Relaxed structures: WSeTe

Sheets with different numbers of (010) layers were taken from layered WSeTe, stacked as in the bulk. Indices refer to the conventional cell of the ordered crystal (Pmmn). On the hexagonal axes of the simpler crystal in which Se and Te aren't told apart, (010) is of the type {0001}. Each sheet stands free in vacuum, and its atoms and in-plane lattice relaxed.

A sheet of WSeTe (Pmmn), 1 layer, relaxed in r2SCAN+rVV10:
6
Lattice="5.9094 0 0 0 3.4185 0 0 0 16.6871" pbc="T T F"
Te 3.541 0 6.523
Se 0.568 1.709 6.696
W 5.563 0 8.344
W 2.485 1.709 8.344
Se 0.568 1.709 9.991
Te 3.541 0 10.164

A sheet of WSeTe (Pmmn), 1 layer, relaxed in rVV10:
6
Lattice="5.997 0 0 0 3.4722 0 0 0 16.6871" pbc="T T F"
Te 3.593 0 6.49
Se 0.576 1.736 6.665
W 5.646 0 8.344
W 2.522 1.736 8.344
Se 0.576 1.736 10.022
Te 3.593 0 10.197

A sheet of WSeTe (Pmmn), 2 layers, relaxed in r2SCAN+rVV10:
12
Lattice="5.9129 0 0 0 3.4189 0 0 0 23.6312" pbc="T T F"
Te 3.536 0 6.524
Se 0.564 1.709 6.693
W 5.564 0 8.339
W 2.477 1.709 8.344
Se 0.559 1.709 9.995
Te 3.542 0 10.158
Te 2.371 1.709 13.473
Se 5.354 0 13.636
W 3.436 0 15.287
W 0.349 1.709 15.292
Se 5.349 0 16.938
Te 2.376 1.709 17.107

A sheet of WSeTe (Pmmn), 2 layers, relaxed in rVV10:
12
Lattice="6.0037 0 0 0 3.4738 0 0 0 23.6312" pbc="T T F"
Te 3.598 0 6.487
Se 0.58 1.737 6.656
W 5.659 0 8.333
W 2.521 1.737 8.339
Se 0.574 1.737 10.022
Te 3.605 0 10.184
Te 2.399 1.737 13.447
Se 5.43 0 13.609
W 3.482 0 15.292
W 0.345 1.737 15.298
Se 5.424 0 16.975
Te 2.406 1.737 17.145
